Relaxed structures: CsH2N

In CsH2N, every N atom was replaced by P or As. Each began in the structure of CsH2N, and the atoms and the lattice relaxed within its symmetry.

CsH2N (P1), relaxed in LDA (CP2K):
4
Lattice="3.9719 -0.2553 -0.3274 1.4493 4.0389 -0.0615 1.4493 0.3282 3.9939" pbc="T T T"
Cs 1.523 3.944 0.06
H 2.693 1.734 1.709
H 4.204 2.191 2.057
N 3.462 1.543 2.373

CsH2P (Cm), unstable to distortion according to a learned potential, relaxed in PBEsol (our DFT code):
{"group": "Cm", "cell": {"a": 5.768, "b": 5.864, "c": 4.914, "beta": 90.0}, "sites": [["Cs", "2a", 0.1338, 0, 0.0082], ["H", "4b", 0.4677, 0.1774, 0.5073], ["P", "2a", 0.1428, 0.5, 0.5089]]}

CsH2P (Cm), unstable to distortion according to a learned potential, relaxed in r2SCAN+D3(BJ) (GPAW):
{"group": "Cm", "cell": {"a": 5.87, "b": 6.013, "c": 4.935, "beta": 90.02}, "sites": [["Cs", "2a", 0.3676, 0.5, 0.9918], ["H", "4b", 0.0297, 0.3286, 0.4926], ["P", "2a", 0.3603, 0, 0.4914]]}

CsH2P (Cm), unstable to distortion according to a learned potential, relaxed in LDA (CP2K):
{"group": "Cm", "cell": {"a": 5.647, "b": 5.718, "c": 4.883, "beta": 90.03}, "sites": [["Cs", "2a", 0.1337, 0, 0.0084], ["H", "4b", 0.4672, 0.1811, 0.5071], ["P", "2a", 0.1439, 0.5, 0.5091]]}

CsH2As (C2), relaxed in r2SCAN (our DFT code):
{"group": "C2", "cell": {"a": 6.265, "b": 6.036, "c": 5.075, "beta": 90.03}, "sites": [["As", "2b", 0, 0.6444, 0.5], ["Cs", "2a", 0, 0.1352, 0], ["H", "4c", 0.1743, 0.4666, 0.5011]]}

CsH2As (C2), relaxed in PBEsol (our DFT code):
{"group": "C2", "cell": {"a": 6.012, "b": 5.875, "c": 5.015, "beta": 90.0}, "sites": [["As", "2a", 0, 0.3516, 0], ["Cs", "2b", 0, 0.8612, 0.5], ["H", "4c", 0.1835, 0.5376, 0.9987]]}

CsH2As (C2), relaxed in r2SCAN+D4 (our DFT code):
{"group": "C2", "cell": {"a": 6.202, "b": 6.004, "c": 5.039, "beta": 90.01}, "sites": [["As", "2b", 0, 0.3552, 0.5], ["Cs", "2a", 0, 0.8642, 0], ["H", "4c", 0.176, 0.534, 0.5005]]}

CsH2As (C2), relaxed in r2SCAN+D3(BJ) (GPAW):
{"group": "C2", "cell": {"a": 6.164, "b": 5.982, "c": 5.028, "beta": 90.02}, "sites": [["As", "2b", 0, 0.3544, 0.5], ["Cs", "2a", 0, 0.8635, 0], ["H", "4c", 0.1777, 0.5347, 0.4996]]}

CsH2As (C2), relaxed in LDA (CP2K):
{"group": "C2", "cell": {"a": 5.763, "b": 5.687, "c": 4.974, "beta": 90.01}, "sites": [["As", "2b", 0, 0.3493, 0.5], ["Cs", "2a", 0, 0.8583, 0], ["H", "4c", 0.1913, 0.5399, 0.5007]]}
